Crystal record: MgY2Ag (I-4m2)

MgY2Ag was built from MgY2Ag (P4/mmm) by relaxing it anew from a structure of space group P4mm, then rearranging the Mg and Ag atoms into a pattern of space group I-4m2.

How was it computed?
r2SCAN: meta-GGA DFT (VASP), gave the structure
HSE06: hybrid DFT (VASP), at the r2SCAN geometry
PBEsol: plane-wave DFT (VASP), relaxed for itself

Computing times, on virtual CPUs of a shared AMD EPYC server
Method | k-points | One run
r2SCAN (VASP) | 5×5×5 | not given
r2SCAN (GPAW) | 5×5×5 | 30 min on 8 CPUs
PBEsol (VASP) | 5×5×5 | not given
OFR2 (VASP) | 5×5×5 | not given
HSE06 (VASP) | 6×6×6 | not given
One run is the wall time to compute the 16-atom cell from scratch, at fixed geometry with those k-points, plus any analysis of its bands, orbitals and charges, which differs between methods. HSE06 (VASP) takes its exact exchange from every second k-point along each axis.

HSE06 tends to make a metal's bands too wide and its moments too large, so a GGA is often nearer to measurement. The density of states is a broadened average over interpolated bands, and can be 20% or more from the value at the Fermi level itself.

Where are the atoms?
The crystal is tetragonal (I-4m2). Its primitive cell in extended XYZ format, in Å:
16
Lattice="0 7.6004 0 -7.6004 0 0 3.8002 3.8002 7.1513" pbc="T T T"
Mg -0.121 7.6 3.986
Mg -3.68 7.6 3.986
Mg 1.9 9.621 5.563
Mg 1.9 5.58 5.563
Ag -0.032 3.8 4.067
Ag -3.769 3.8 4.067
Ag -1.9 9.532 5.483
Ag -1.9 5.669 5.483
Y -7.465 7.6 0.137
Y -3.935 7.6 0.137
Y -7.48 3.8 0.05
Y -3.92 3.8 0.05
Y -5.7 2.02 2.349
Y -1.9 2.035 2.261
Y -5.7 5.58 2.349
Y -1.9 5.565 2.261

What does the calculation predict?
Property | Method and value
Formation energy (eV/atom) | r2SCAN gives −0.105, PBEsol gives −0.113
Volume per atom (Å³) | r2SCAN gives 25.82, PBEsol gives 24.71
Density of states within 0.4 eV of E_F (states/eV per atom) | r2SCAN gives 0.91, HSE06 gives 0.76, PBEsol gives 0.94

It has no band gap in r2SCAN, and the states at the Fermi level are mainly Y d. It has none in HSE06 either.

What is known of its stability?
At 0 K, the machine-learned potential PET-OMAD-S finds no imaginary vibration at the zone centre. In r2SCAN another ordering, of space group P4mm, lies 13 meV/atom lower.